Relaxed structures: HfGeO4

The amount of As in HfGeO4 was varied, by putting it in place of one Ge atom in cells of 48 and 24 atoms. In each cell the atoms and the lattice relaxed.

HfGeO4 (I41/a), relaxed in HSE03:
{"group": "I4_1/a", "origin": 2, "cell": {"a": 4.854, "c": 10.514}, "sites": [["Ge", "4a", 0, 0.25, 0.125], ["Hf", "4b", 0, 0.25, 0.625], ["O", "16f", 0.172, 0.018, 0.7932]]}

As substituting for Ge in HfGeO4 (I41/a), 12.5% As, spin-polarized, relaxed in HSE06:
{"group": "I-4", "cell": {"a": 6.885, "c": 21.022}, "sites": [["As", "2b", 0, 0, 0.5], ["Ge", "2a", 0, 0, 0], ["Ge", "2c", 0, 0.5, 0.25], ["Ge", "2d", 0, 0.5, 0.75], ["Ge", "8g", 0.2485, 0.7497, 0.6256], ["Hf", "4e", 0, 0, 0.2504], ["Hf", "4f", 0, 0.5, 0.5002], ["Hf", "8g", 0.2475, 0.2489, 0.1254], ["O", "8g", 0.029, 0.7042, 0.5842], ["O", "8g", 0.0294, 0.2016, 0.3341], ["O", "8g", 0.0304, 0.2022, 0.8336], ["O", "8g", 0.0327, 0.7037, 0.0844], ["O", "8g", 0.0472, 0.7802, 0.9589], ["O", "8g", 0.0474, 0.2804, 0.709], ["O", "8g", 0.0482, 0.2801, 0.2094], ["O", "8g", 0.0545, 0.7712, 0.4584]]}

As substituting for Ge in HfGeO4 (I41/a), 12.5% As, spin-polarized, relaxed in PBEsol:
{"group": "I-4", "cell": {"a": 6.886, "c": 20.968}, "sites": [["As", "2b", 0, 0, 0.5], ["Ge", "2a", 0, 0, 0], ["Ge", "2c", 0, 0.5, 0.25], ["Ge", "2d", 0, 0.5, 0.75], ["Ge", "8g", 0.2484, 0.7497, 0.6256], ["Hf", "4e", 0, 0, 0.2504], ["Hf", "4f", 0, 0.5, 0.5001], ["Hf", "8g", 0.2475, 0.2489, 0.1254], ["O", "8g", 0.0275, 0.7054, 0.5836], ["O", "8g", 0.0277, 0.2025, 0.3335], ["O", "8g", 0.0289, 0.2031, 0.8331], ["O", "8g", 0.0312, 0.7046, 0.0839], ["O", "8g", 0.0463, 0.2788, 0.7084], ["O", "8g", 0.0464, 0.7785, 0.9584], ["O", "8g", 0.0474, 0.2784, 0.2089], ["O", "8g", 0.0539, 0.7695, 0.4577]]}

As substituting for Ge in HfGeO4 (I41/a), 12.5% As, spin-polarized, relaxed in r2SCAN:
{"group": "I-4", "cell": {"a": 6.889, "c": 21.045}, "sites": [["As", "2b", 0, 0, 0.5], ["Ge", "2a", 0, 0, 0], ["Ge", "2c", 0, 0.5, 0.25], ["Ge", "2d", 0, 0.5, 0.75], ["Ge", "8g", 0.2485, 0.7496, 0.6256], ["Hf", "4e", 0, 0, 0.2504], ["Hf", "4f", 0, 0.5, 0.5002], ["Hf", "8g", 0.2475, 0.2489, 0.1254], ["O", "8g", 0.0286, 0.704, 0.5843], ["O", "8g", 0.029, 0.2017, 0.3341], ["O", "8g", 0.03, 0.2023, 0.8336], ["O", "8g", 0.0323, 0.7038, 0.0845], ["O", "8g", 0.047, 0.7798, 0.959], ["O", "8g", 0.0474, 0.2799, 0.7091], ["O", "8g", 0.0481, 0.2797, 0.2094], ["O", "8g", 0.0548, 0.7706, 0.4584]]}

As substituting for Ge in HfGeO4 (I41/a), 12.5% As, spin-polarized, relaxed in r2SCAN+rVV10:
{"group": "I-4", "cell": {"a": 6.876, "c": 20.97}, "sites": [["As", "2b", 0, 0, 0.5], ["Ge", "2a", 0, 0, 0], ["Ge", "2c", 0, 0.5, 0.25], ["Ge", "2d", 0, 0.5, 0.75], ["Ge", "8g", 0.2484, 0.7496, 0.6256], ["Hf", "4e", 0, 0, 0.2504], ["Hf", "4f", 0, 0.5, 0.5002], ["Hf", "8g", 0.2474, 0.2488, 0.1254], ["O", "8g", 0.0285, 0.7041, 0.5841], ["O", "8g", 0.0289, 0.2018, 0.334], ["O", "8g", 0.0301, 0.2024, 0.8334], ["O", "8g", 0.0324, 0.7039, 0.0842], ["O", "8g", 0.0468, 0.7798, 0.9587], ["O", "8g", 0.0472, 0.28, 0.7089], ["O", "8g", 0.048, 0.2796, 0.2092], ["O", "8g", 0.0548, 0.7706, 0.4582]]}

As substituting for Ge in HfGeO4 (I41/a), 12.5% As, spin-polarized, relaxed in HSE03:
{"group": "I-4", "cell": {"a": 6.887, "c": 21.032}, "sites": [["As", "2b", 0, 0, 0.5], ["Ge", "2a", 0, 0, 0], ["Ge", "2c", 0, 0.5, 0.25], ["Ge", "2d", 0, 0.5, 0.75], ["Ge", "8g", 0.2485, 0.7497, 0.6256], ["Hf", "4e", 0, 0, 0.2504], ["Hf", "4f", 0, 0.5, 0.5002], ["Hf", "8g", 0.2475, 0.2489, 0.1254], ["O", "8g", 0.029, 0.7042, 0.5842], ["O", "8g", 0.0294, 0.2016, 0.3341], ["O", "8g", 0.0304, 0.2022, 0.8336], ["O", "8g", 0.0327, 0.7037, 0.0844], ["O", "8g", 0.0472, 0.7801, 0.9589], ["O", "8g", 0.0474, 0.2803, 0.709], ["O", "8g", 0.0482, 0.28, 0.2094], ["O", "8g", 0.0545, 0.7712, 0.4584]]}

As substituting for Ge in HfGeO4 (I41/a), 25% As, spin-polarized, relaxed in HSE06 (doubtful: two programs disagree under PBEsol):
24
Lattice="-2.4298 -2.3825 -5.2486 -2.4298 -2.3825 5.2486 -5.006 4.9112 0" pbc="T T T"
Ge -4.962 0.08 -5.221
O -3.66 -0.777 -4.378
O -6.282 0.952 -4.401
Hf -2.466 0.037 -2.582
Hf -7.399 0.11 -2.619
O -5.751 1.253 -1.803
O -4.092 -1.072 -1.744
O -1.611 -1.079 -0.834
O -6.57 -0.994 -0.84
O -8.228 1.213 -0.84
O -3.321 1.152 -0.834
Hf -4.892 0.037 0.002
Hf -0.041 0.036 0.002
Ge -7.407 2.522 0.028
O -6.087 1.65 0.847
O -3.703 -1.533 0.87
O -5.87 -0.765 1.796
O -1.152 -0.848 1.775
O -3.781 0.921 1.775
O -8.929 0.984 1.796
As -7.399 0.11 2.432
Ge -2.466 0.037 2.575
O -6.618 1.349 3.445
O -3.271 -1.237 3.504

As substituting for Ge in HfGeO4 (I41/a), 25% As, spin-polarized, relaxed in PBEsol (doubtful: two programs disagree under PBEsol):
24
Lattice="-2.4284 -2.3881 -5.2362 -2.4284 -2.3881 5.2362 -4.9959 4.9154 0" pbc="T T T"
Ge -4.95 0.073 -5.205
O -3.647 -0.805 -4.359
O -6.257 0.972 -4.361
Hf -2.463 0.035 -2.589
Hf -7.39 0.104 -2.601
O -5.771 1.218 -1.753
O -4.074 -1.073 -1.741
O -1.596 -1.089 -0.856
O -6.546 -1.008 -0.852
O -8.233 1.217 -0.852
O -3.331 1.159 -0.856
Hf -4.896 0.04 -0.008
Ge -7.4 2.524 0.031
O -3.708 -1.513 0.878
O -6.094 1.625 0.875
O -1.137 -0.861 1.754
O -5.889 -0.79 1.755
O -3.79 0.931 1.754
O -8.89 0.999 1.755
As -7.39 0.104 2.465
Ge -2.463 0.035 2.557
O -3.28 -1.246 3.495
O -6.579 1.379 3.483
Hf -2.459 -2.359 5.228

As substituting for Ge in HfGeO4 (I41/a), 25% As, spin-polarized, relaxed in r2SCAN (doubtful: two programs disagree under PBEsol):
24
Lattice="-2.432 -2.3845 -5.2543 -2.432 -2.3845 5.2543 -5.0093 4.9141 0" pbc="T T T"
Ge -4.966 0.08 -5.227
O -3.661 -0.781 -4.383
O -6.29 0.955 -4.408
Hf -2.468 0.036 -2.585
Hf -7.405 0.109 -2.622
O -5.759 1.247 -1.802
O -4.092 -1.073 -1.746
O -1.61 -1.079 -0.836
O -6.573 -0.994 -0.84
O -8.238 1.211 -0.84
O -3.327 1.152 -0.836
Hf -4.896 0.036 0.001
Hf -0.041 0.036 0.001
Ge -7.412 2.522 0.027
O -6.088 1.647 0.846
O -3.707 -1.531 0.871
O -1.151 -0.852 1.778
O -5.87 -0.768 1.797
O -3.786 0.925 1.778
O -8.94 0.985 1.797
As -7.405 0.109 2.438
Ge -2.468 0.036 2.578
O -3.276 -1.239 3.508
O -6.619 1.355 3.453

As substituting for Ge in HfGeO4 (I41/a), 25% As, spin-polarized, relaxed in r2SCAN+rVV10:
24
Lattice="-2.427 -2.3787 -5.2341 -2.427 -2.3787 5.2341 -5.0024 4.9056 0" pbc="T T T"
Ge -4.957 0.081 -5.206
O -3.655 -0.779 -4.361
O -6.28 0.955 -4.388
Hf -2.464 0.037 -2.575
Hf -7.392 0.111 -2.611
O -5.749 1.246 -1.79
O -4.085 -1.072 -1.736
O -1.608 -1.077 -0.837
O -6.562 -0.989 -0.84
O -8.223 1.211 -0.84
O -3.32 1.151 -0.837
Hf -4.888 0.04 -0.001
Hf -0.04 0.035 -0.001
Ge -7.401 2.52 0.028
O -6.078 1.646 0.846
O -3.7 -1.526 0.873
O -1.148 -0.852 1.766
O -5.861 -0.762 1.789
O -3.78 0.926 1.766
O -8.924 0.984 1.789
As -7.392 0.111 2.427
Ge -2.464 0.037 2.564
O -6.609 1.355 3.444
O -3.271 -1.233 3.498

As substituting for Ge in HfGeO4 (I41/a), 25% As, spin-polarized, relaxed in HSE03:
24
Lattice="-2.431 -2.3844 -5.2517 -2.431 -2.3844 5.2517 -5.0065 4.913 0" pbc="T T T"
Ge -4.963 0.079 -5.225
O -3.66 -0.779 -4.382
O -6.283 0.952 -4.403
Hf -2.467 0.036 -2.585
Hf -7.401 0.108 -2.62
O -5.754 1.251 -1.803
O -4.093 -1.073 -1.746
O -1.611 -1.08 -0.835
O -6.571 -0.996 -0.841
O -8.231 1.212 -0.841
O -3.323 1.153 -0.835
Hf -4.894 0.036 0.002
Hf -0.041 0.036 0.002
Ge -7.409 2.522 0.027
O -6.089 1.649 0.849
O -3.705 -1.534 0.87
O -5.873 -0.767 1.796
O -1.151 -0.848 1.776
O -3.783 0.921 1.776
O -8.929 0.983 1.796
As -7.401 0.108 2.437
Ge -2.467 0.036 2.578
O -6.618 1.35 3.449
O -3.272 -1.239 3.505
